Relaxed structures: TlCuSe

One point defect at a time was put into TlCuSe: Se vacancy; F interstitial. The perfect cell has 24 atoms. Its lattice was held, and the atoms relaxed.

A neutral Se vacancy in TlCuSe (P4/nmm), 24-atom cell, relaxed in r2SCAN+rVV10 (VASP):
{"group": "I4mm", "cell": {"a": 8.047, "c": 16.604}, "sites": [["Cu", "8d", 0, 0.2168, 0.4916], ["Cu", "8d", 0, 0.2333, 0.9981], ["Se", "2a", 0, 0, 0.8968], ["Se", "4b", 0, 0.5, 0.4183], ["Se", "8c", 0.2461, 0.2461, 0.5844], ["Tl", "2a", 0, 0, 0.1645], ["Tl", "2a", 0, 0, 0.6812], ["Tl", "4b", 0, 0.5, 0.1722], ["Tl", "8c", 0.2226, 0.2226, 0.3429]]}

A neutral Se vacancy in TlCuSe (P4/nmm), 24-atom cell, relaxed in rev-vdW-DF2 (VASP):
{"group": "I4mm", "cell": {"a": 8.191, "c": 16.304}, "sites": [["Cu", "8d", 0, 0.2156, 0.4936], ["Cu", "8d", 0, 0.2326, 0.997], ["Se", "2a", 0, 0, 0.8936], ["Se", "4b", 0, 0.5, 0.4172], ["Se", "8c", 0.2476, 0.2476, 0.5856], ["Tl", "2a", 0, 0, 0.1641], ["Tl", "2a", 0, 0, 0.6786], ["Tl", "4b", 0, 0.5, 0.1716], ["Tl", "8c", 0.2235, 0.2235, 0.3432]]}

A neutral F interstitial in TlCuSe (P4/nmm), 24-atom cell, relaxed in r2SCAN+rVV10 (VASP):
{"group": "I-4m2", "cell": {"a": 8.047, "c": 16.604}, "sites": [["Cu", "2a", 0, 0, 0], ["Cu", "2b", 0, 0, 0.5], ["Cu", "4f", 0, 0.5, 0.0161], ["Cu", "8g", 0.237, 0.237, 0.5], ["F", "2c", 0, 0.5, 0.25], ["Se", "8i", 0, 0.2404, 0.4034], ["Se", "8i", 0, 0.2629, 0.9207], ["Tl", "8i", 0, 0.2358, 0.1725], ["Tl", "8i", 0, 0.2587, 0.6762]]}

A neutral F interstitial in TlCuSe (P4/nmm), 24-atom cell, relaxed in rev-vdW-DF2 (VASP):
{"group": "I-4m2", "cell": {"a": 8.191, "c": 16.304}, "sites": [["Cu", "2a", 0, 0, 0], ["Cu", "2b", 0, 0, 0.5], ["Cu", "4f", 0, 0.5, 0.0158], ["Cu", "8g", 0.2364, 0.2364, 0.5], ["F", "2c", 0, 0.5, 0.25], ["Se", "8i", 0, 0.2404, 0.4021], ["Se", "8i", 0, 0.2621, 0.9194], ["Tl", "8i", 0, 0.2371, 0.1709], ["Tl", "8i", 0, 0.2581, 0.6754]]}
